Relaxed structures: HgZn5Te6

Biaxial strain was applied to HgZn5Te6 in the (100) plane. Positive strain is tensile. Indices refer to the conventional cell of the ordered crystal (Cm). On the cubic axes of the simpler crystal in which Zn and Hg aren't told apart, (100) is of the type {111}. The atoms and the rest of the lattice relaxed, so that the only stress is the imposed one.

HgZn5Te6 (Cm), -1% biaxial strain in the (100) plane, relaxed in r2SCAN (VASP):
{"group": "Cm", "cell": {"a": 7.607, "b": 12.992, "c": 7.502, "beta": 109.16}, "sites": [["Hg", "2a", 0.0854, 0.5, 0.7513], ["Te", "2a", 0.4531, 0, 0.3555], ["Te", "2a", 0.4755, 0.5, 0.8814], ["Te", "4b", 0.4498, 0.1762, 0.8792], ["Te", "4b", 0.4569, 0.3342, 0.3761], ["Zn", "2a", 0.0849, 0, 0.2526], ["Zn", "4b", 0.0836, 0.1661, 0.7487], ["Zn", "4b", 0.0854, 0.3307, 0.2506]]}

HgZn5Te6 (Cm), -1% biaxial strain in the (100) plane, relaxed in PBEsol (VASP):
{"group": "Cm", "cell": {"a": 7.555, "b": 12.895, "c": 7.446, "beta": 109.17}, "sites": [["Hg", "2a", 0.0857, 0.5, 0.7512], ["Te", "2a", 0.453, 0, 0.3556], ["Te", "2a", 0.4753, 0.5, 0.8814], ["Te", "4b", 0.4502, 0.176, 0.8793], ["Te", "4b", 0.4562, 0.3344, 0.3758], ["Zn", "2a", 0.0851, 0, 0.2529], ["Zn", "4b", 0.084, 0.1661, 0.7483], ["Zn", "4b", 0.0851, 0.3304, 0.2511]]}

HgZn5Te6 (Cm), -2% biaxial strain in the (100) plane, relaxed in r2SCAN (VASP):
{"group": "Cm", "cell": {"a": 7.641, "b": 12.861, "c": 7.426, "beta": 108.86}, "sites": [["Hg", "2a", 0.0903, 0.5, 0.7527], ["Te", "2a", 0.4508, 0, 0.3553], ["Te", "2a", 0.4761, 0.5, 0.8815], ["Te", "4b", 0.4488, 0.176, 0.8786], ["Te", "4b", 0.4543, 0.3341, 0.3754], ["Zn", "2a", 0.085, 0, 0.2537], ["Zn", "4b", 0.0853, 0.1666, 0.7485], ["Zn", "4b", 0.0855, 0.3308, 0.251]]}

HgZn5Te6 (Cm), -2% biaxial strain in the (100) plane, relaxed in PBEsol (VASP):
{"group": "Cm", "cell": {"a": 7.592, "b": 12.764, "c": 7.37, "beta": 108.87}, "sites": [["Hg", "2a", 0.0891, 0.5, 0.7525], ["Te", "2a", 0.4512, 0, 0.3553], ["Te", "2a", 0.4748, 0.5, 0.8812], ["Te", "4b", 0.4487, 0.176, 0.8786], ["Te", "4b", 0.4542, 0.3343, 0.3751], ["Zn", "2a", 0.0862, 0, 0.2538], ["Zn", "4b", 0.0856, 0.1664, 0.7484], ["Zn", "4b", 0.086, 0.3305, 0.2515]]}

HgZn5Te6 (Cm), -3% biaxial strain in the (100) plane, relaxed in r2SCAN (VASP):
{"group": "Cm", "cell": {"a": 7.682, "b": 12.73, "c": 7.35, "beta": 108.58}, "sites": [["Hg", "2a", 0.0947, 0.5, 0.7541], ["Te", "2a", 0.4488, 0, 0.3553], ["Te", "2a", 0.4761, 0.5, 0.8813], ["Te", "4b", 0.4474, 0.1758, 0.8778], ["Te", "4b", 0.4518, 0.3341, 0.3745], ["Zn", "2a", 0.086, 0, 0.2547], ["Zn", "4b", 0.0859, 0.3309, 0.2516], ["Zn", "4b", 0.0871, 0.167, 0.7484]]}

HgZn5Te6 (Cm), -3% biaxial strain in the (100) plane, relaxed in PBEsol (VASP):
{"group": "Cm", "cell": {"a": 7.632, "b": 12.634, "c": 7.295, "beta": 108.56}, "sites": [["Hg", "2a", 0.0937, 0.5, 0.7537], ["Te", "2a", 0.4488, 0, 0.3551], ["Te", "2a", 0.475, 0.5, 0.8813], ["Te", "4b", 0.4475, 0.1758, 0.8778], ["Te", "4b", 0.4514, 0.3342, 0.3744], ["Zn", "2a", 0.0868, 0, 0.2551], ["Zn", "4b", 0.0862, 0.3306, 0.2518], ["Zn", "4b", 0.0877, 0.1668, 0.7485]]}

HgZn5Te6 (Cm), -3% biaxial strain in the (100) plane, other dimensions held, relaxed in r2SCAN (VASP):
{"group": "Cm", "cell": {"a": 7.551, "b": 12.73, "c": 7.35, "beta": 108.91}, "sites": [["Hg", "2a", 0.09, 0.5, 0.753], ["Te", "2a", 0.4507, 0, 0.3551], ["Te", "2a", 0.4764, 0.5, 0.8814], ["Te", "4b", 0.4485, 0.1763, 0.8788], ["Te", "4b", 0.4542, 0.3342, 0.375], ["Zn", "2a", 0.0851, 0, 0.2536], ["Zn", "4b", 0.0852, 0.1666, 0.7479], ["Zn", "4b", 0.086, 0.3307, 0.2517]]}

HgZn5Te6 (Cm), -3% biaxial strain in the (100) plane, other dimensions held, relaxed in PBEsol (VASP):
{"group": "Cm", "cell": {"a": 7.494, "b": 12.634, "c": 7.295, "beta": 108.92}, "sites": [["Hg", "2a", 0.0894, 0.5, 0.7529], ["Te", "2a", 0.451, 0, 0.3551], ["Te", "2a", 0.4759, 0.5, 0.8818], ["Te", "4b", 0.4488, 0.1763, 0.8787], ["Te", "4b", 0.4537, 0.3343, 0.3748], ["Zn", "2a", 0.086, 0, 0.2544], ["Zn", "4b", 0.0857, 0.1663, 0.7477], ["Zn", "4b", 0.0857, 0.3305, 0.2516]]}
